Relaxed structures: Si5Ge3Sn2

The amount of Sb in Si5Ge3Sn2 was varied, by putting it in place of one Sn atom (next to 4 Si) in cells of 30 and 20 atoms. In each cell the atoms and the lattice relaxed.

Si5Ge3Sn2 (R3m), relaxed in r2SCAN (VASP):
{"group": "R3m", "cell": {"a": 4.057, "c": 49.762}, "sites": [["Ge", "3a", 0, 0, 0.6029], ["Ge", "3a", 0, 0, 0.7444], ["Ge", "3a", 0, 0, 0.9525], ["Si", "3a", 0, 0, 0.0009], ["Si", "3a", 0, 0, 0.1502], ["Si", "3a", 0, 0, 0.3485], ["Si", "3a", 0, 0, 0.3959], ["Si", "3a", 0, 0, 0.5548], ["Sn", "3a", 0, 0, 0.2022], ["Sn", "3a", 0, 0, 0.7976]]}

Si5Ge3Sn2 (R3m), relaxed in PBEsol (VASP):
{"group": "R3m", "cell": {"a": 4.05, "c": 49.653}, "sites": [["Ge", "3a", 0, 0, 0.6031], ["Ge", "3a", 0, 0, 0.7442], ["Ge", "3a", 0, 0, 0.9526], ["Si", "3a", 0, 0, 0.0011], ["Si", "3a", 0, 0, 0.1502], ["Si", "3a", 0, 0, 0.3485], ["Si", "3a", 0, 0, 0.3959], ["Si", "3a", 0, 0, 0.5549], ["Sn", "3a", 0, 0, 0.2021], ["Sn", "3a", 0, 0, 0.7974]]}

Sb substituting for Sn (next to 4 Si) in Si5Ge3Sn2 (R3m), 16.7% Sb, relaxed in r2SCAN (VASP):
30
Lattice="-6.08 -3.5103 -0.002 -0.0016 -7.0178 -0.001 2.0308 1.1725 16.6128" pbc="T T T"
Ge -4.055 -7.012 2.339
Ge -2.021 -3.513 2.34
Ge -0.006 -0.004 2.341
Ge -4.054 -4.666 3.136
Ge 0.011 -4.685 3.137
Ge -2.038 -1.177 3.138
Si -4.052 -4.698 5.528
Si -0.016 -4.667 5.529
Si -2.008 -1.159 5.529
Sb -4.051 -2.339 6.534
Sn -2.026 -5.848 6.568
Sn 0.001 -2.338 6.569
Si -2.025 -5.847 9.143
Si 0.003 -2.338 9.144
Si -4.051 -2.339 9.169
Sn -4.051 -7.006 10.117
Sn -2.014 -3.513 10.118
Sn -0.007 -0.004 10.119
Ge -4.052 -7.02 12.773
Ge -2.027 -3.506 12.774
Ge 0.005 0.003 12.774
Si -4.051 -4.676 13.504
Si 0.003 -4.678 13.505
Si -2.025 -1.169 13.508
Si -4.05 -4.677 15.856
Si 0.003 -4.676 15.857
Si -2.023 -1.168 15.862
Si -2.023 -5.844 16.539
Si -4.05 -2.338 16.54
Si 0.006 -2.338 16.54

Sb substituting for Sn (next to 4 Si) in Si5Ge3Sn2 (R3m), 16.7% Sb, relaxed in PBEsol (VASP):
30
Lattice="-6.0685 -3.5037 -0.0015 -0.0013 -7.0051 -0.0008 2.026 1.1697 16.5739" pbc="T T T"
Ge -4.047 -6.997 2.329
Ge -2.016 -3.507 2.33
Ge -0.008 -0.005 2.33
Ge -4.046 -4.656 3.123
Ge 0.012 -4.677 3.123
Ge -2.036 -1.175 3.123
Si -4.044 -4.693 5.513
Si -0.019 -4.657 5.514
Si -2.001 -1.155 5.513
Sb -4.043 -2.334 6.522
Sn -2.021 -5.837 6.559
Sn 0.002 -2.334 6.559
Si -2.022 -5.837 9.127
Si -4.044 -2.335 9.147
Si 0.002 -2.334 9.127
Sn -4.044 -6.994 10.101
Sn -2.012 -3.507 10.101
Sn -0.007 -0.004 10.102
Ge -4.045 -7.009 12.749
Ge -2.025 -3.5 12.75
Ge 0.004 0.003 12.75
Si -4.044 -4.669 13.471
Si 0.001 -4.669 13.472
Si -2.021 -1.167 13.476
Si -4.043 -4.669 15.822
Si 0.002 -4.668 15.822
Si -2.019 -1.166 15.829
Si -2.02 -5.833 16.494
Si -4.044 -2.335 16.493
Si 0.005 -2.334 16.494

Sb substituting for Sn (next to 4 Si) in Si5Ge3Sn2 (R3m), 25% Sb, relaxed in r2SCAN (VASP):
20
Lattice="2.0222 3.5025 0 -2.0222 3.5025 0 0 2.335 33.4696" pbc="T T T"
Si 0 0 0.01
Ge 0 7.005 2.418
Ge 0 2.335 3.231
Si 0 2.335 5.623
Sn 0 4.67 6.588
Si 0 4.67 9.174
Sn 0 7.005 10.138
Ge 0 7.005 12.789
Si 0 2.335 13.542
Si 0 2.335 15.898
Si 0 4.67 16.597
Ge 0 4.67 19.016
Ge 0 7.005 19.823
Si 0 7.005 22.213
Sb 0 2.335 23.37
Si 0 2.335 26.036
Sn 0 4.67 27.009
Ge 0 4.67 29.671
Si 0 7.005 30.413
Si 0 7.005 32.77

Sb substituting for Sn (next to 4 Si) in Si5Ge3Sn2 (R3m), 25% Sb, relaxed in PBEsol (VASP):
20
Lattice="2.0183 3.4958 0 -2.0183 3.4958 0 0 2.3305 33.3538" pbc="T T T"
Ge 0 6.992 2.397
Ge 0 2.331 3.205
Si 0 2.331 5.594
Sn 0 4.661 6.569
Si 0 4.661 9.146
Sn 0 6.992 10.119
Ge 0 6.992 12.762
Si 0 2.331 13.504
Si 0 2.331 15.858
Si 0 4.661 16.538
Ge 0 4.661 18.954
Ge 0 6.992 19.751
Si 0 6.992 22.144
Sb 0 2.331 23.302
Si 0 2.331 25.936
Sn 0 4.661 26.913
Ge 0 4.661 29.568
Si 0 6.992 30.296
Si 0 6.992 32.651
Si 0 2.331 33.343
